Orthorhombic Ti2CoPd3Ge3 from first principles

The starting structure is that of TiPdGe (P-62m), with 1/3 of the Ti replaced by Co in one ordered arrangement.

How was it computed?
Our DFT code relaxed the cell in PBEsol, with our DFT code's soft PAW datasets, plane waves to 420 eV, Gaussian smearing of 0.1 eV. A copy was also relaxed with the hybrid HSE06 (our DFT code) and the machine-learned potential SevenNet-l3i5.

Computing times, on virtual CPUs of a shared AMD EPYC server
Method | k-points | One run
PBEsol (our DFT code) | 9×6×6 | 2.8 min on 1 CPU
r2SCAN (VASP) | 9×6×6 | not given
HSE06 (our DFT code) | 9×6×6 | 5 min on 16 CPUs
SevenNet-l3i5 | n/a | under 1 s on 1 CPU
PBEsol+DMFT (w2dynamics) | 10×6×6 | not given
One run is the wall time to compute the 9-atom cell from scratch, at fixed geometry with those k-points, plus any analysis of its bands, orbitals and charges, which differs between methods. DMFT's k-points and times are for primitive cells, which can have fewer atoms, and one run covers its bands and all the iterations of its loop.

A machine-learned potential finds that this structure, once disturbed, distorts and gains at least 30 meV per atom. HSE06 tends to make a metal's bands too wide and its moments too large, so a GGA is often nearer to measurement. Bulk Ti2CoPd3Ge3 was computed with parallel spins. At its relaxed geometry under PBEsol, the lower of two antiparallel starts ends about 20 meV per magnetic atom higher, and no other order was tried.

What does the calculation predict?
Property | Method and value
Formation energy (eV/atom) | PBEsol gives −0.516, SevenNet-l3i5 gives −0.526
Spin moment per atom (μB) | PBEsol gives 0.23, HSE06 gives 0.44
Volume per atom (Å³) | PBEsol gives 14.77, SevenNet-l3i5 gives 15.34
Bulk modulus (GPa) | SevenNet-l3i5 gives 158

It has no band gap in PBEsol, and the states at the Fermi level are mainly Ti d and Co d. It has none in HSE06 either. Dynamical mean-field theory (PBEsol+DMFT in w2dynamics; U = 7.3 eV and J = 0.88 eV on Co d; U = 5.1 eV and J = 0.7 eV on Pd d; U = 3.7 eV and J = 0.57 eV on Ti d) describes the paramagnet at 600 K. Such results depend on U and J. The paramagnet is a Fermi liquid. It has a mass enhancement of 1.5 and no large unscreened d moment.

What is known of its stability?
At 0 K, SevenNet-l3i5 finds it unstable, with imaginary vibration in a supercell of 72 atoms (down to 41i cm⁻¹).

Where are the atoms?
The crystal is orthorhombic (Amm2). Its primitive cell in extended XYZ format, in Å:
9
Lattice="3.7015 0 0 0 5.5446 3.2395 0 -5.5446 3.2395" pbc="T T T"
Ti 0 -2.301 5.121
Ti 0 2.301 5.121
Co 0 0 2.712
Ge 1.851 1.638 3.17
Ge 0 0 0.214
Ge 1.851 -1.638 3.17
Pd 1.851 0 4.948
Pd 1.851 -3.984 3.969
Pd 1.851 3.984 3.969